Relaxed structures: Ba2MgPd4In3

One point defect at a time was put into Ba2MgPd4In3: Pd vacancy (site 1 of 3); Mg-on-Pd antisite (site 1 of 3). The perfect cell has 30 atoms. Its lattice was held, and the atoms relaxed.

Ba2MgPd4In3 (P-4m2), relaxed in r2SCAN:
{"group": "P-4m2", "cell": {"a": 4.798, "c": 10.67}, "sites": [["Ba", "2g", 0, 0.5, 0.2627], ["In", "1b", 0.5, 0.5, 0], ["In", "2g", 0, 0.5, 0.6175], ["Mg", "1a", 0, 0, 0], ["Pd", "1c", 0.5, 0.5, 0.5], ["Pd", "1d", 0, 0, 0.5], ["Pd", "2g", 0, 0.5, 0.8747]]}

Ba2MgPd4In3 (P-4m2), relaxed in PBEsol:
{"group": "P-4m2", "cell": {"a": 4.747, "c": 10.572}, "sites": [["Ba", "2g", 0, 0.5, 0.2629], ["In", "1b", 0.5, 0.5, 0], ["In", "2g", 0, 0.5, 0.6189], ["Mg", "1a", 0, 0, 0], ["Pd", "1c", 0.5, 0.5, 0.5], ["Pd", "1d", 0, 0, 0.5], ["Pd", "2g", 0, 0.5, 0.8744]]}

A neutral Pd vacancy (site 1 of 3) in Ba2MgPd4In3 (P-4m2), 30-atom cell, relaxed in r2SCAN:
{"group": "C222", "cell": {"a": 6.785, "b": 20.355, "c": 10.67}, "sites": [["Ba", "4k", 0.25, 0.25, 0.7392], ["Ba", "8l", 0.2422, 0.4179, 0.2632], ["In", "2a", 0, 0, 0], ["In", "4g", 0, 0.3365, 0], ["In", "4k", 0.25, 0.25, 0.3749], ["In", "8l", 0.2346, 0.0817, 0.6065], ["Mg", "2b", 0, 0.5, 0], ["Mg", "4g", 0, 0.1645, 0], ["Pd", "2c", 0, 0.5, 0.5], ["Pd", "4h", 0, 0.1725, 0.5], ["Pd", "4h", 0, 0.333, 0.5], ["Pd", "4k", 0.25, 0.25, 0.1192], ["Pd", "8l", 0.2473, 0.0818, 0.8674]]}

A neutral Pd vacancy (site 1 of 3) in Ba2MgPd4In3 (P-4m2), 30-atom cell, relaxed in PBEsol:
{"group": "C222", "cell": {"a": 6.714, "b": 20.14, "c": 10.572}, "sites": [["Ba", "4k", 0.25, 0.25, 0.2612], ["Ba", "8l", 0.2376, 0.0821, 0.737], ["In", "2b", 0, 0.5, 0], ["In", "4g", 0, 0.1628, 0], ["In", "4k", 0.25, 0.25, 0.6284], ["In", "8l", 0.2274, 0.4194, 0.3952], ["Mg", "2a", 0, 0, 0], ["Mg", "4g", 0, 0.3363, 0], ["Pd", "2d", 0, 0, 0.5], ["Pd", "4h", 0, 0.1662, 0.5], ["Pd", "4h", 0, 0.3255, 0.5], ["Pd", "4k", 0.25, 0.25, 0.8825], ["Pd", "8l", 0.2471, 0.4186, 0.1351]]}

A neutral Mg-on-Pd antisite (site 1 of 3) in Ba2MgPd4In3 (P-4m2), 30-atom cell, relaxed in r2SCAN:
{"group": "C222", "cell": {"a": 6.785, "b": 20.355, "c": 10.67}, "sites": [["Ba", "4k", 0.25, 0.25, 0.7367], ["Ba", "8l", 0.2473, 0.0876, 0.2562], ["In", "2a", 0, 0, 0], ["In", "4g", 0, 0.3303, 0], ["In", "4k", 0.25, 0.25, 0.3928], ["In", "8l", 0.2365, 0.4165, 0.6297], ["Mg", "2b", 0, 0.5, 0], ["Mg", "2d", 0, 0, 0.5], ["Mg", "4g", 0, 0.1698, 0], ["Pd", "2c", 0, 0.5, 0.5], ["Pd", "4h", 0, 0.1586, 0.5], ["Pd", "4h", 0, 0.3358, 0.5], ["Pd", "4k", 0.25, 0.25, 0.133], ["Pd", "8l", 0.2495, 0.4151, 0.8826]]}

A neutral Mg-on-Pd antisite (site 1 of 3) in Ba2MgPd4In3 (P-4m2), 30-atom cell, relaxed in PBEsol:
{"group": "C222", "cell": {"a": 6.714, "b": 20.14, "c": 10.572}, "sites": [["Ba", "4k", 0.25, 0.25, 0.2642], ["Ba", "8l", 0.2467, 0.4117, 0.7443], ["In", "2b", 0, 0.5, 0], ["In", "4g", 0, 0.1706, 0], ["In", "4k", 0.25, 0.25, 0.6054], ["In", "8l", 0.2362, 0.0829, 0.3673], ["Mg", "2a", 0, 0, 0], ["Mg", "2c", 0, 0.5, 0.5], ["Mg", "4g", 0, 0.3294, 0], ["Pd", "2d", 0, 0, 0.5], ["Pd", "4h", 0, 0.1626, 0.5], ["Pd", "4h", 0, 0.3428, 0.5], ["Pd", "4k", 0.25, 0.25, 0.8639], ["Pd", "8l", 0.2499, 0.0853, 0.116]]}
